Relaxed structures: GeSi7

The amount of Mg in GeSi7 was varied, by putting it in place of one Si atom (site 3 of 7) in cells of 32, 16 and 8 atoms. In each cell the atoms and the lattice relaxed.

GeSi7 (Cm), relaxed in r2SCAN (VASP):
{"group": "Cm", "cell": {"a": 12.814, "b": 3.866, "c": 6.691, "beta": 100.04}, "sites": [["Ge", "2a", 0.1875, 0, 0.0624], ["Si", "2a", 0.1235, 0.5, 0.8703], ["Si", "2a", 0.1245, 0, 0.379], ["Si", "2a", 0.1874, 0.5, 0.5624], ["Si", "2a", 0.3744, 0.5, 0.625], ["Si", "2a", 0.3778, 0, 0.1259], ["Si", "2a", 0.4371, 0, 0.8112], ["Si", "2a", 0.4379, 0.5, 0.3138]]}

GeSi7 (Cm), relaxed in LDA (Quantum ESPRESSO):
{"group": "Cm", "cell": {"a": 12.717, "b": 3.837, "c": 6.64, "beta": 100.04}, "sites": [["Ge", "2a", 0.1875, 0, 0.0625], ["Si", "2a", 0.1236, 0.5, 0.8706], ["Si", "2a", 0.1245, 0, 0.3788], ["Si", "2a", 0.1874, 0.5, 0.5624], ["Si", "2a", 0.3744, 0.5, 0.625], ["Si", "2a", 0.3776, 0, 0.1258], ["Si", "2a", 0.4371, 0, 0.8112], ["Si", "2a", 0.4379, 0.5, 0.3137]]}

Mg substituting for Si (site 3 of 7) in GeSi7 (Cm), 3.57% Mg, relaxed in r2SCAN (VASP):
32
Lattice="5.2659 -1.9396 6.6267 6.4433 5.8334 -0.0014 -7.6193 1.9478 6.6394" pbc="T T T"
Si 4.757 3.934 0.831
Si 5.286 5.838 2.134
Si 1.173 0.013 2.516
Si 1.145 3.899 2.5
Si 1.735 1.967 3.724
Si 8.169 3.876 3.712
Si 1.764 5.823 3.736
Si 4.045 2.106 4.03
Si 4.096 5.835 4.175
Mg 4.662 0.001 5.372
Si -1.768 1.944 5.389
Si 4.684 3.893 5.377
Si 0.566 1.948 5.78
Si 7.016 3.893 5.773
Si 0.565 5.842 5.766
Ge 1.154 3.9 7.047
Ge 1.139 0.002 7.078
Ge -5.257 1.937 7.056
Ge 7.652 1.965 7.056
Si 3.533 3.872 7.44
Si -2.885 1.926 7.478
Si 3.461 0.01 7.624
Si 4.084 1.965 8.729
Si -2.365 3.904 8.674
Si 4.09 5.798 8.694
Si -0.047 3.886 9.137
Si -0.045 -0.005 9.17
Si 0.612 1.952 10.343
Si 2.861 5.69 10.672
Si 2.93 1.945 10.79
Si 3.499 3.89 12.002
Si -0.429 1.962 12.427

Mg substituting for Si (site 3 of 7) in GeSi7 (Cm), 3.57% Mg, relaxed in PBEsol (GPAW):
32
Lattice="5.2659 -1.9389 6.6339 6.4441 5.8364 -0.0006 -7.6171 1.9463 6.6446" pbc="T T T"
Si 4.766 3.942 0.833
Si 5.289 5.839 2.147
Si 1.174 0.014 2.523
Si 1.145 3.901 2.505
Si 1.735 1.969 3.729
Si 8.165 3.878 3.716
Si 1.769 5.822 3.741
Si 4.048 2.107 4.027
Si 4.099 5.833 4.185
Mg 4.655 0.003 5.374
Si -1.767 1.943 5.391
Si 4.688 3.89 5.385
Si 0.566 1.948 5.785
Si 7.018 3.897 5.779
Si 0.563 5.844 5.766
Ge 1.143 0.003 7.088
Ge -5.257 1.935 7.061
Ge 7.657 1.969 7.067
Ge 1.154 3.904 7.055
Si 3.537 3.871 7.447
Si -2.88 1.923 7.481
Si 3.473 0.009 7.635
Si 4.085 1.969 8.744
Si -2.365 3.904 8.673
Si 4.094 5.798 8.698
Si -0.05 3.887 9.147
Si -0.044 -0.007 9.184
Si 0.614 1.953 10.351
Si 2.861 5.694 10.676
Si 2.93 1.948 10.804
Si 3.498 3.895 12.011
Si -0.434 1.965 12.436

Mg substituting for Si (site 3 of 7) in GeSi7 (Cm), 7.14% Mg, relaxed in r2SCAN (VASP):
16
Lattice="-6.5578 -1.9291 -0.0357 1.1479 3.885 -6.6301 1.1645 -3.8872 -6.6284" pbc="T T T"
Si 1.148 -0.005 -11.175
Si -3.05 -1.936 -10.768
Si -2.477 0.04 -9.58
Si -0.163 0.124 -9.213
Mg 0.625 -1.949 -7.888
Si 0.555 1.94 -7.88
Si -3.446 -3.888 -7.471
Si -3.636 0.009 -7.517
Ge -3.002 -1.925 -6.213
Ge -2.982 1.933 -6.22
Si -0.604 1.938 -5.798
Si -0.688 -1.918 -5.64
Si 0.009 0.027 -4.557
Si -4.26 -1.923 -4.157
Si -3.587 -0.011 -2.938
Si -1.282 -0.147 -2.617

Mg substituting for Si (site 3 of 7) in GeSi7 (Cm), 7.14% Mg, relaxed in PBEsol (GPAW):
16
Lattice="-6.5603 -1.9264 -0.0369 1.1453 3.8855 -6.6306 1.1652 -3.8868 -6.6278" pbc="T T T"
Si 1.147 -0.002 -11.17
Si -3.056 -1.932 -10.763
Si -2.481 0.046 -9.582
Si -0.168 0.126 -9.209
Mg 0.618 -1.953 -7.896
Si 0.555 1.941 -7.877
Si -3.451 -3.888 -7.473
Si -3.641 0.011 -7.521
Ge -3.004 -1.922 -6.214
Ge -2.986 1.932 -6.217
Si -0.605 1.943 -5.796
Si -0.68 -1.917 -5.646
Si 0.012 0.03 -4.56
Si -4.263 -1.919 -4.156
Si -3.59 -0.008 -2.94
Si -1.282 -0.155 -2.622

Mg substituting for Si (site 3 of 7) in GeSi7 (Cm), 14.3% Mg, relaxed in r2SCAN (VASP):
8
Lattice="0 3.8361 0 -1.0677 0 6.6709 6.8251 -1.9181 0.1661" pbc="T T T"
Ge 2.588 0 0.509
Si 4.871 0 1.212
Si 5.719 1.918 2.222
Si 1.23 0 2.529
Si 1.901 1.918 3.736
Si 4.21 1.918 4.029
Mg 5.241 0 5.632
Si 0.949 1.918 5.895

Mg substituting for Si (site 3 of 7) in GeSi7 (Cm), 14.3% Mg, relaxed in PBEsol (GPAW):
8
Lattice="0 3.8319 0 -1.0608 0 6.6402 6.85 -1.9159 0.1764" pbc="T T T"
Ge 2.598 0 0.506
Si 4.879 0 1.234
Si 5.761 1.916 2.222
Si 1.24 0 2.517
Si 1.919 1.916 3.713
Si 4.23 1.916 4.018
Mg 5.263 0 5.623
Si 0.957 1.916 5.861

Mg substituting for Si (site 3 of 7) in GeSi7 (Cm), 14.3% Mg, relaxed in LDA (Quantum ESPRESSO):
8
Lattice="0 3.7997 0 -1.054 0 6.5818 6.7891 -1.8999 0.1722" pbc="T T T"
Ge 2.574 0 0.503
Si 4.834 0 1.21
Si 5.705 1.9 2.197
Si 1.228 0 2.492
Si 1.901 1.9 3.683
Si 4.194 1.9 3.986
Mg 5.217 0 5.569
Si 0.947 1.9 5.817
